Crystal record: CdSbCl (P21/m)

This crystal was derived from CdSbI (P21/m) by replacing I by Cl.

Our DFT code relaxed the cell in rVV10, with our DFT code's soft PAW datasets, plane waves to 420 eV, Gaussian smearing of 0.02 eV. A copy was also relaxed with the hybrid HSE06+D3(BJ) (VASP) and the machine-learned potential PET-OMAD-S+D3(BJ).

Computing times, on virtual CPUs of a shared AMD EPYC server
Method | k-points | One run
rVV10 (our DFT code) | 6×6×3 | 30 s on 1 CPU
r2SCAN+D3(BJ) (VASP) | 6×6×3 | not given
SCAN+rVV10 (VASP) | 6×6×3 | not given
r2SCAN50 (VASP) | 3×3×2 | not given
HSE06+D3(BJ) (VASP) | 4×4×2 | not given
HSE06+D3(BJ) (our DFT code) | 4×4×2 | 53 s on 1 CPU
PET-OMAD-S+D3(BJ) | n/a | under 1 s on 1 CPU
One run is the wall time to compute the 6-atom cell from scratch, at fixed geometry with those k-points, plus any analysis of its bands, orbitals and charges, which differs between methods. Semilocal runs correct the energies, forces and stresses of HSE06+D3(BJ) (VASP) and HSE06+D3(BJ) (our DFT code) for a coarse k-mesh, and a single run's time leaves them out.

An atom moved by 1.4 Å as the cell relaxed, so its bonds may not be those that it was built with. Spin-orbit coupling is left out of the properties listed below, though the crystal holds Sb. HSE06+D3(BJ) (VASP): In tests on layered crystals, this functional made a layer's own lattice about 1% too small, and put the layers about 3% too close. The HSE06+D3(BJ) k-mesh is coarse, which can put its gap about 0.1 eV off. The geometry comes from the rVV10 functional, which tends to make lattice constants too large, by up to about 3%. A review of the runs doubts the band gap, volume per atom and bulk modulus from r2SCAN+D3(BJ) (VASP), SCAN+rVV10 (VASP), HSE06+D3(BJ) (VASP), HSE06+D3(BJ) (our DFT code) and PET-OMAD-S+D3(BJ), as this method may have relaxed the cell to another structure than the given one.

Monoclinic, P21/m (No. 11), with a = 4.735 Å, b = 4.204 Å, c = 9.052 Å, β = 99.3°
Cd 2e (0.109, 1/4, 0.699)
Sb 2e (0.397, 3/4, 0.087)
Cl 2e (0.220, 1/4, 0.403)

At 0 K, rVV10 finds no imaginary vibration at the zone centre.

Band gap (eV): rVV10 gives 0.60, HSE06+D3(BJ) gives 0.80
Formation energy (eV/atom): rVV10 gives −0.623, HSE06+D3(BJ) gives −0.586, PET-OMAD-S+D3(BJ) gives −0.501
Volume per atom (Å³): rVV10 gives 29.64, HSE06+D3(BJ) gives 28.39, PET-OMAD-S+D3(BJ) gives 27.28
Bulk modulus (GPa): rVV10 gives 20, PET-OMAD-S+D3(BJ) gives 34

In rVV10 the gap is indirect; the valence edge is mainly Sb p; the conduction edge is mainly Sb p and Cd s. r2SCAN50 typically makes a semiconductor's gap 2.2 eV too wide. The hybrid r2SCAN50 in the program VASP disagrees on the band gap, giving 3.25 eV. SCAN+rVV10 typically makes a semiconductor's gap 0.8 eV too narrow. SCAN+rVV10 in the program VASP disagrees on the band gap, giving 0.35 eV. PBEsol+D3(BJ) in the program VASP has no result, as its relaxation didn't settle in 14 steps.